Relaxed structures: Nb2WMoSe8

A uniaxial stress strained Nb2WMoSe8 along [001]. Positive strain is tensile. Indices refer to the conventional cell of the ordered crystal (Pmm2). The atoms and the rest of the lattice relaxed, so that the only stress is the imposed one.

Nb2WMoSe8 (Pmm2), -0.75% uniaxial strain along [001], relaxed in r2SCAN+D3(BJ) (VASP):
{"group": "Pmm2", "cell": {"a": 3.39, "b": 12.869, "c": 5.812}, "sites": [["Mo", "1c", 0.5, 0, 0.8378], ["Nb", "1a", 0, 0, 0.3258], ["Nb", "1d", 0.5, 0.5, 0.1791], ["Se", "2g", 0, 0.1268, 0.6705], ["Se", "2g", 0, 0.3677, 0.3368], ["Se", "2h", 0.5, 0.1307, 0.1632], ["Se", "2h", 0.5, 0.3739, 0.83], ["W", "1b", 0, 0.5, 0.6564]]}

Nb2WMoSe8 (Pmm2), -0.75% uniaxial strain along [001], relaxed in PBE+D3(BJ) (VASP):
{"group": "Pmm2", "cell": {"a": 3.358, "b": 12.57, "c": 5.763}, "sites": [["Mo", "1c", 0.5, 0, 0.8369], ["Nb", "1a", 0, 0, 0.3284], ["Nb", "1d", 0.5, 0.5, 0.1768], ["Se", "2g", 0, 0.1317, 0.6711], ["Se", "2g", 0, 0.363, 0.3357], ["Se", "2h", 0.5, 0.1352, 0.1636], ["Se", "2h", 0.5, 0.3689, 0.8299], ["W", "1b", 0, 0.5, 0.6573]]}

Nb2WMoSe8 (Pmm2), -1.5% uniaxial strain along [001], relaxed in r2SCAN+D3(BJ) (VASP):
{"group": "Pmm2", "cell": {"a": 3.397, "b": 12.882, "c": 5.768}, "sites": [["Mo", "1c", 0.5, 0, 0.8395], ["Nb", "1a", 0, 0, 0.3251], ["Nb", "1d", 0.5, 0.5, 0.1787], ["Se", "2g", 0, 0.1268, 0.6713], ["Se", "2g", 0, 0.3675, 0.3355], ["Se", "2h", 0.5, 0.1312, 0.1645], ["Se", "2h", 0.5, 0.3738, 0.829], ["W", "1b", 0, 0.5, 0.6559]]}

Nb2WMoSe8 (Pmm2), -1.5% uniaxial strain along [001], relaxed in PBE+D3(BJ) (VASP):
{"group": "Pmm2", "cell": {"a": 3.364, "b": 12.586, "c": 5.72}, "sites": [["Mo", "1c", 0.5, 0, 0.8375], ["Nb", "1a", 0, 0, 0.3276], ["Nb", "1d", 0.5, 0.5, 0.177], ["Se", "2g", 0, 0.1317, 0.6716], ["Se", "2g", 0, 0.3629, 0.3348], ["Se", "2h", 0.5, 0.1355, 0.1645], ["Se", "2h", 0.5, 0.3688, 0.8294], ["W", "1b", 0, 0.5, 0.6574]]}

Nb2WMoSe8 (Pmm2), -2.25% uniaxial strain along [001], relaxed in r2SCAN+D3(BJ) (VASP):
{"group": "Pmm2", "cell": {"a": 3.403, "b": 12.895, "c": 5.724}, "sites": [["Mo", "1c", 0.5, 0, 0.8406], ["Nb", "1a", 0, 0, 0.3245], ["Nb", "1d", 0.5, 0.5, 0.1785], ["Se", "2g", 0, 0.1268, 0.6721], ["Se", "2g", 0, 0.3675, 0.3343], ["Se", "2h", 0.5, 0.1315, 0.1657], ["Se", "2h", 0.5, 0.3737, 0.8282], ["W", "1b", 0, 0.5, 0.6558]]}

Nb2WMoSe8 (Pmm2), -2.25% uniaxial strain along [001], relaxed in PBE+D3(BJ) (VASP):
{"group": "Pmm2", "cell": {"a": 3.371, "b": 12.605, "c": 5.676}, "sites": [["Mo", "1c", 0.5, 0, 0.8393], ["Nb", "1a", 0, 0, 0.3265], ["Nb", "1d", 0.5, 0.5, 0.1765], ["Se", "2g", 0, 0.1315, 0.6724], ["Se", "2g", 0, 0.3629, 0.3337], ["Se", "2h", 0.5, 0.136, 0.1658], ["Se", "2h", 0.5, 0.3687, 0.8283], ["W", "1b", 0, 0.5, 0.6571]]}

Nb2WMoSe8 (Pmm2), -2.25% uniaxial strain along [001], other dimensions held, relaxed in r2SCAN+D3(BJ) (VASP):
{"group": "Pmm2", "cell": {"a": 3.383, "b": 12.862, "c": 5.724}, "sites": [["Mo", "1c", 0.5, 0, 0.8405], ["Nb", "1a", 0, 0, 0.3243], ["Nb", "1d", 0.5, 0.5, 0.1787], ["Se", "2g", 0, 0.1273, 0.6714], ["Se", "2g", 0, 0.3668, 0.335], ["Se", "2h", 0.5, 0.1322, 0.1651], ["Se", "2h", 0.5, 0.3731, 0.8289], ["W", "1b", 0, 0.5, 0.6558]]}

Nb2WMoSe8 (Pmm2), -2.25% uniaxial strain along [001], other dimensions held, relaxed in PBE+D3(BJ) (VASP):
{"group": "Pmm2", "cell": {"a": 3.352, "b": 12.553, "c": 5.676}, "sites": [["Mo", "1c", 0.5, 0, 0.8387], ["Nb", "1a", 0, 0, 0.327], ["Nb", "1d", 0.5, 0.5, 0.1764], ["Se", "2g", 0, 0.1323, 0.672], ["Se", "2g", 0, 0.3621, 0.3342], ["Se", "2h", 0.5, 0.1366, 0.1652], ["Se", "2h", 0.5, 0.368, 0.8289], ["W", "1b", 0, 0.5, 0.6573]]}
